Relaxed structures: La2ScAlO6

In La2ScAlO6, every Sc atom was replaced by Ga or In. Each began in the structure of La2ScAlO6, and the atoms and the lattice relaxed within its symmetry.

La2ScAlO6 (R-3), relaxed in r2SCAN (VASP):
{"group": "R-3", "cell": {"a": 5.577, "c": 13.45}, "sites": [["Al", "3b", 0, 0, 0.5], ["La", "6c", 0, 0, 0.2518], ["O", "18f", 0.0167, 0.4417, 0.2475], ["Sc", "3a", 0, 0, 0]]}

La2ScAlO6 (R-3), relaxed in WC (Quantum ESPRESSO):
{"group": "R-3", "cell": {"a": 5.562, "c": 13.371}, "sites": [["Al", "3b", 0, 0, 0.5], ["La", "6c", 0, 0, 0.252], ["O", "18f", 0.0155, 0.4403, 0.2479], ["Sc", "3a", 0, 0, 0]]}

La2ScAlO6 (R-3), relaxed in vdW-DF-cx (SIESTA):
{"group": "R-3", "cell": {"a": 5.569, "c": 13.402}, "sites": [["Al", "3b", 0, 0, 0.5], ["La", "6c", 0, 0, 0.2515], ["O", "18f", 0.0144, 0.4437, 0.2478], ["Sc", "3a", 0, 0, 0]]}

La2AlGaO6 (R-3), relaxed in r2SCAN (VASP):
{"group": "R-3", "cell": {"a": 5.451, "c": 13.231}, "sites": [["Al", "3b", 0, 0, 0.5], ["Ga", "3a", 0, 0, 0], ["La", "6c", 0, 0, 0.2502], ["O", "18f", 0.0069, 0.454, 0.2486]]}

La2AlInO6 (R-3), relaxed in PBEsol (VASP):
{"group": "R-3", "cell": {"a": 5.642, "c": 13.422}, "sites": [["Al", "3b", 0, 0, 0.5], ["In", "3a", 0, 0, 0], ["La", "6c", 0, 0, 0.254], ["O", "18f", 0.0247, 0.4321, 0.2477]]}

La2AlInO6 (R-3), relaxed in WC (Quantum ESPRESSO):
{"group": "R-3", "cell": {"a": 5.645, "c": 13.431}, "sites": [["Al", "3b", 0, 0, 0.5], ["In", "3a", 0, 0, 0], ["La", "6c", 0, 0, 0.2537], ["O", "18f", 0.0238, 0.4331, 0.2477]]}

La2AlInO6 (R-3), relaxed in vdW-DF-cx (SIESTA):
{"group": "R-3", "cell": {"a": 5.68, "c": 13.46}, "sites": [["Al", "3b", 0, 0, 0.5], ["In", "3a", 0, 0, 0], ["La", "6c", 0, 0, 0.2539], ["O", "18f", 0.0248, 0.4334, 0.2477]]}

La2AlInO6 (R-3), held on the lattice of La2ScAlO6, relaxed in r2SCAN (VASP):
{"group": "R-3", "cell": {"a": 5.577, "c": 13.45}, "sites": [["Al", "3b", 0, 0, 0.5], ["In", "3a", 0, 0, 0], ["La", "6c", 0, 0, 0.252], ["O", "18f", 0.0229, 0.4368, 0.2466]]}

La2AlInO6 (R-3), held on the lattice of La2ScAlO6, relaxed in PBEsol (VASP):
{"group": "R-3", "cell": {"a": 5.556, "c": 13.358}, "sites": [["Al", "3b", 0, 0, 0.5], ["In", "3a", 0, 0, 0], ["La", "6c", 0, 0, 0.2523], ["O", "18f", 0.0233, 0.4345, 0.2469]]}

La2AlInO6 (R-3), held on the lattice of La2ScAlO6, relaxed in HSE06 (VASP):
{"group": "R-3", "cell": {"a": 5.569, "c": 13.416}, "sites": [["Al", "3b", 0, 0, 0.5], ["In", "3a", 0, 0, 0], ["La", "6c", 0, 0, 0.2525], ["O", "18f", 0.0226, 0.4357, 0.2469]]}
